Relaxed structures: BiOI

Sheets with different numbers of (001) layers were taken from layered BiOI, stacked as in the bulk. Each sheet stands free in vacuum, and its atoms and in-plane lattice relaxed.

A sheet of BiOI (P4/nmm), 1 layer, relaxed in PBE+D3(BJ) (Quantum ESPRESSO):
6
Lattice="3.9928 0 0 0 3.9928 0 0 0 19.1346" pbc="T T F"
I 1.996 0 6.468
Bi 0 1.996 8.325
O 0 0 9.567
O 1.996 1.996 9.567
Bi 1.996 0 10.809
I 0 1.996 12.667

A sheet of BiOI (P4/nmm), 2 layers, relaxed in PBE+D3(BJ) (Quantum ESPRESSO):
12
Lattice="3.9938 0 0 0 3.9938 0 0 0 28.2539" pbc="T T F"
I 1.997 0 6.443
Bi 0 1.997 8.298
O 0 0 9.539
O 1.997 1.997 9.539
Bi 1.997 0 10.779
I 0 1.997 12.615
I 1.997 0 15.639
Bi 0 1.997 17.475
O 0 0 18.715
O 1.997 1.997 18.715
Bi 1.997 0 19.956
I 0 1.997 21.811

A sheet of BiOI (P4/nmm), 3 layers, relaxed in PBE+D3(BJ) (Quantum ESPRESSO):
18
Lattice="3.9998 0 0 0 3.9998 0 0 0 37.3732" pbc="T T F"
I 2 0 6.463
Bi 0 2 8.315
O 0 0 9.554
O 2 2 9.554
Bi 2 0 10.793
I 0 2 12.623
I 2 0 15.62
Bi 0 2 17.448
O 0 0 18.687
O 2 2 18.687
Bi 2 0 19.925
I 0 2 21.753
I 2 0 24.75
Bi 0 2 26.58
O 0 0 27.819
O 2 2 27.819
Bi 2 0 29.058
I 0 2 30.91
